Crystal record: Mg2ZnGe2O7 (P-421m)

Mg2ZnGe2O7 was modelled from Ca2ZnGe2O7 (P-421m) by replacing Ca by Mg.

VASP relaxed the cell in r2SCAN, with PBE PAW potentials (O, Mg, Zn, Ge_d), a 520 eV cutoff, Gaussian smearing of 0.02 eV. That geometry also served for the hybrid HSE06 (VASP). A copy was also relaxed with PBEsol (GPAW) and the machine-learned potential MACE-MPA-0.

Computing times, on virtual CPUs of a shared Intel Xeon server
Method | k-points | One run
r2SCAN (VASP) | 3×3×4 | not given
PBEsol (GPAW) | 3×3×4 | 3.5 min on 6 CPUs
MS2 (VASP) | 3×3×4 | not given
HSE06 (VASP) | 2×2×2 | not given
MACE-MPA-0 | n/a | under 1 s on 1 CPU
One run is the wall time to compute the 24-atom cell from scratch, at fixed geometry with those k-points, plus any analysis of its bands, orbitals and charges, which differs between methods.

A machine-learned potential finds that this structure, once disturbed, distorts and gains at least 94 meV per atom.

{"space_group": "P-421m (No. 113)", "abc_angstrom": [7.732, 7.732, 5.018], "angles": [90, 90, 90], "sites": [["O", "2c", 0, 0.5, 0.2358], ["O", "4e", 0.6569, 0.1569, 0.2573], ["O", "8f", 0.0952, 0.1621, 0.2571], ["Mg", "4e", 0.3081, 0.1919, 0.516], ["Zn", "2a", 0, 0, 0], ["Ge", "4e", 0.1496, 0.3504, 0.0827]]}

Mg has 3 O at 2.01 to 2.11 Å; Zn has 4 O at 1.94 Å; Ge has 4 O at 1.71 to 1.81 Å.

Method | Band gap (eV) | Formation energy (eV/atom) | Volume per atom (Å³) | Harmonic-mean electron mass (m_e)
r2SCAN | 2.98 | −2.023 | 12.50 | 0.347
HSE06 | 4.14 | n/a | n/a | n/a
PBEsol | 2.22 | −1.846 | 12.50 | 0.311
MACE-MPA-0 | n/a | −1.966 | 12.88 | n/a

In r2SCAN the gap is nearly direct; the valence edge is mainly O p. The force field rigid-ion Morse disagrees on the volume per atom, giving 14.75 Å³.

At 0 K, MACE-MPA-0 finds it unstable, with imaginary vibration at the zone centre (down to 148i cm⁻¹).